Relaxed structures: SrPd2

In SrPd2, every Pd atom was replaced by Al, Zn or Pt. Each began in the structure of SrPd2, and the atoms and the lattice relaxed within its symmetry.

SrZn2 (Fd-3m), relaxed in PBE (VASP):
{"group": "Fd-3m", "origin": 2, "cell": {"a": 8.223}, "sites": [["Sr", "8b", 0.125, 0.125, 0.625], ["Zn", "16c", 0, 0, 0]]}

SrPt2 (Fd-3m), relaxed in LDA (GPAW):
{"group": "Fd-3m", "origin": 2, "cell": {"a": 7.688}, "sites": [["Pt", "16c", 0, 0, 0], ["Sr", "8b", 0.125, 0.125, 0.625]]}

SrAl2 (Fd-3m), held on the lattice of SrPd2, relaxed in PBE (VASP):
{"group": "Fd-3m", "origin": 2, "cell": {"a": 7.935}, "sites": [["Al", "16c", 0, 0, 0], ["Sr", "8b", 0.125, 0.125, 0.625]]}
